Relaxed structures: MgHf4Zr5

Films of MgHf4Zr5 were cut with (110) or (101) faces. Each has the bulk's composition, and bare surfaces. Indices refer to the conventional cell of the ordered crystal (P4/mmm). On the tetragonal axes of the simpler crystal in which Mg and Hf aren't told apart, (110) is of the type {110} and (101) is of the type {501}. The in-plane lattice was held at the bulk's, and all atoms relaxed.

The (110) surface of MgHf4Zr5 (P4/mmm), 8.9 Å film, relaxed in r2SCAN:
40
Lattice="22.728 0 0 0 4.491 0 0 0 19.6445" pbc="T T F"
Zr 6.964 0 6.333
Zr 11.364 0 6.335
Zr 15.764 0 6.333
Hf 9.189 2.246 6.373
Hf 13.54 2.246 6.373
Hf 4.653 2.246 6.503
Hf 18.075 2.246 6.503
Zr 2.378 0 6.779
Zr 20.35 0 6.779
Mg 0 2.246 6.821
Hf 9.166 0 8.401
Hf 13.563 0 8.401
Zr 7 2.246 8.41
Zr 11.364 2.246 8.436
Zr 15.728 2.246 8.41
Hf 4.838 0 8.513
Hf 17.89 0 8.513
Mg 0 0 8.795
Zr 2.698 2.246 8.768
Zr 20.03 2.246 8.768
Mg 0 2.246 10.849
Zr 2.698 0 10.876
Zr 20.03 0 10.876
Hf 4.838 2.246 11.132
Hf 17.89 2.246 11.132
Zr 7 0 11.234
Zr 11.364 0 11.209
Zr 15.728 0 11.234
Hf 9.166 2.246 11.244
Hf 13.563 2.246 11.244
Mg 0 0 12.824
Zr 2.378 2.246 12.865
Zr 20.35 2.246 12.865
Hf 4.653 0 13.141
Hf 18.075 0 13.141
Hf 9.189 0 13.271
Hf 13.54 0 13.271
Zr 6.964 2.246 13.311
Zr 11.364 2.246 13.31
Zr 15.764 2.246 13.311

The (110) surface of MgHf4Zr5 (P4/mmm), 8.9 Å film, relaxed in PBEsol:
40
Lattice="22.4443 0 0 0 4.4297 0 0 0 19.6445" pbc="T T F"
Zr 11.222 0 6.399
Zr 6.885 0 6.458
Zr 15.559 0 6.458
Hf 9.063 2.215 6.451
Hf 13.382 2.215 6.451
Hf 4.63 2.215 6.602
Hf 17.814 2.215 6.602
Mg 0 2.215 6.747
Zr 2.409 0 6.785
Zr 20.035 0 6.785
Hf 9.072 0 8.492
Hf 13.372 0 8.492
Zr 11.222 2.215 8.511
Hf 4.789 0 8.624
Hf 17.655 0 8.624
Zr 6.918 2.215 8.552
Zr 15.527 2.215 8.552
Mg 0 0 8.765
Zr 2.609 2.215 8.767
Zr 19.835 2.215 8.767
Zr 2.609 0 10.878
Zr 19.835 0 10.878
Mg 0 2.215 10.879
Hf 4.789 2.215 11.021
Hf 17.655 2.215 11.021
Zr 6.918 0 11.092
Zr 11.222 0 11.133
Zr 15.527 0 11.092
Hf 9.072 2.215 11.153
Hf 13.372 2.215 11.153
Mg 0 0 12.897
Zr 2.409 2.215 12.86
Zr 20.035 2.215 12.86
Hf 4.63 0 13.043
Hf 17.814 0 13.043
Hf 9.063 0 13.193
Hf 13.382 0 13.193
Zr 6.885 2.215 13.186
Zr 11.222 2.215 13.246
Zr 15.559 2.215 13.186

The (101) surface of MgHf4Zr5 (P4/mmm), 9.3 Å film, relaxed in r2SCAN:
30
Lattice="22.9488 0 0 0 3.1756 0 0 0 21.6941" pbc="T T F"
Zr 2.395 1.588 6.608
Hf 13.646 0 6.662
Hf 17.95 0 7.239
Zr 6.58 1.588 7.163
Mg 22.534 0 7.536
Zr 11.196 1.588 7.689
Hf 4.17 0 8.39
Zr 15.576 1.588 8.375
Zr 19.913 1.588 8.938
Hf 8.551 0 8.956
Zr 1.696 1.588 9.542
Hf 13.022 0 9.607
Zr 6.165 1.588 10.208
Hf 17.599 0 10.253
Mg 22.072 0 10.847
Zr 10.597 1.588 10.847
Hf 3.596 0 11.441
Zr 15.03 1.588 11.486
Hf 8.173 0 12.087
Zr 19.499 1.588 12.152
Hf 12.643 0 12.739
Zr 1.282 1.588 12.756
Hf 17.025 0 13.304
Zr 5.619 1.588 13.319
Zr 9.999 1.588 14.006
Mg 21.61 0 14.158
Hf 3.245 0 14.455
Zr 14.615 1.588 14.531
Hf 7.549 0 15.032
Zr 18.8 1.588 15.086

The (101) surface of MgHf4Zr5 (P4/mmm), 9.3 Å film, relaxed in PBEsol:
30
Lattice="22.6618 0 0 0 3.1323 0 0 0 21.6941" pbc="T T F"
Hf 13.453 0 6.712
Zr 2.356 1.566 6.692
Zr 6.506 1.566 7.237
Hf 17.722 0 7.288
Mg 22.238 0 7.589
Zr 11.021 1.566 7.749
Hf 4.133 0 8.427
Zr 15.37 1.566 8.394
Hf 8.465 0 8.977
Zr 19.637 1.566 8.992
Hf 12.861 0 9.627
Zr 1.677 1.566 9.573
Zr 6.089 1.566 10.247
Hf 17.335 0 10.274
Mg 21.796 0 10.847
Zr 10.465 1.566 10.847
Hf 3.595 0 11.42
Zr 14.841 1.566 11.447
Hf 8.069 0 12.068
Zr 19.253 1.566 12.122
Hf 12.465 0 12.717
Zr 1.293 1.566 12.702
Hf 16.797 0 13.267
Zr 5.56 1.566 13.3
Zr 9.908 1.566 13.945
Mg 21.354 0 14.105
Hf 3.208 0 14.406
Zr 14.424 1.566 14.457
Hf 7.477 0 14.982
Zr 18.574 1.566 15.002
